Crystal record: LiBa5V4O15 (P1)

The starting structure is that of LiBa5Nb4O15 (R-3m), with Nb replaced by V.

Method
VASP relaxed the atoms and the lattice in PBE+U, with PBE PAW potentials (Li_sv, O, V_pv, Ba_sv_GW), a 520 eV cutoff, Gaussian smearing of 0.05 eV, U = 3.25 eV on V d and 5×5×5 k-points along the computed cell's own vectors. r2SCAN was run once at that geometry, with no U, from the same starting spins. The spins are collinear and spin–orbit coupling is left out, so no moment has an orbital part. An atom's moment is the part within a sphere round it, so the atoms' moments needn't add up to the cell's. In a test, such moments on V to Ni lay typically 0.2 to 0.4 μB from measured ordered moments. In a test, a search of spin orders like the one below ended with antiparallel spins for three in four known antiferromagnets, and with parallel ones for seven in eight ferromagnets.

Computing times, on virtual CPUs of a shared server
Method | k-points | Work | Runs | Total CPU time
PBE+U (VASP) | 5×5×5 | 1 cell of 25 atoms, relaxed | 28 | 68 h
r2SCAN (VASP) | 5×5×5 | 1 cell of 25 atoms, fixed geometry | 1 | 4.8 h
A total includes any relaxation, mostly from another method's geometry, and further runs for band edges, spin states, other properties or references, whose cells and meshes can differ.

The PBE+U formation energy is against the pure elements, each relaxed by the same method but with no U on V. It includes the fitted corrections of Wang et al. (2021) that the Materials Project uses: −0.687 eV for each O and −1.700 eV for each V. In a test on known compounds, such values lay typically 0.05 eV per atom from measured enthalpies, and over 0.18 in one case of ten. It doesn't show whether the crystal is stable against other compounds.

Structure
The crystal is triclinic (P1). Its 25-atom cell in POSCAR format:
LiBa5V4O15
1.0
-5.822 -0.0086 0.0506
2.9036 -4.961 -0.0094
2.8094 1.6216 11.8008
Li O V Ba
1 15 4 5
Direct
0.002 0.9833 0.0016
0.9001 0.6712 0.115
0.4277 0.2014 0.1059
0.9021 0.2167 0.1147
0.5829 0.7883 0.8964
0.1125 0.3067 0.8948
0.0998 0.7714 0.8778
0.7002 0.5909 0.3001
0.7111 0.113 0.2991
0.2457 0.6276 0.313
0.269 0.4553 0.6986
0.7618 0.3953 0.6899
0.2866 0.9654 0.6857
0.4741 0.4799 0.5043
0.9549 0.9826 0.4912
0.4935 0.0127 0.503
0.7717 0.375 0.1881
0.2348 0.5898 0.8221
0.6097 0.796 0.3926
0.4376 0.2065 0.594
0.3992 0.6899 0.1075
0.6122 0.2904 0.9012
0.193 0.0927 0.2962
0.8122 0.8995 0.6991
0.0087 0.5046 0.494

Spin moments in μB, in the same order of atoms:
PBE+U: 0.00 0.00 0.00 0.00 0.00 0.00 0.00 0.02 0.01 −0.05 0.00 0.00 0.00 0.00 −0.05 0.00 0.01 0.00 1.01 0.01 0.00 0.00 0.00 0.00 0.00
r2SCAN: 0.00 0.01 0.00 0.00 0.00 0.00 0.00 0.03 0.01 −0.06 0.00 0.00 0.00 0.00 −0.06 0.00 0.03 0.00 0.95 0.02 0.00 0.00 0.00 0.00 0.00

Results
Property | Method and value
Net spin moment of the 25-atom cell | PBE+U gives 1.00 μB, r2SCAN gives 1.00 μB
Formation energy | PBE+U gives −2.865 eV/atom
Volume | PBE+U gives 13.68 Å³ per atom

In PBE+U the state given has parallel spins, and a gap at the computed k-points. Its spins started with sizes of 3 μB on V. The crystal was first relaxed from a start with parallel spins, and one other pattern of signs was then tried at that geometry. The first state was taken further. The other had antiparallel spins that cancel, and lay 3 meV per atom of V above it. So small a difference leaves the true order open. While the symmetry was kept, the lowest of these states had partly filled d levels and no gap. So it was relaxed again with no symmetry, which lets the d orbitals fill otherwise. That lowered it by 30 meV per atom, and gave the structure and values here. The orders weren't compared again. Any distortions of under 0.02 Å were then averaged out. The crystal started in the space group R-3m and ended in P1. That change may belong to this one state at 0 K, and need not be seen in a sample.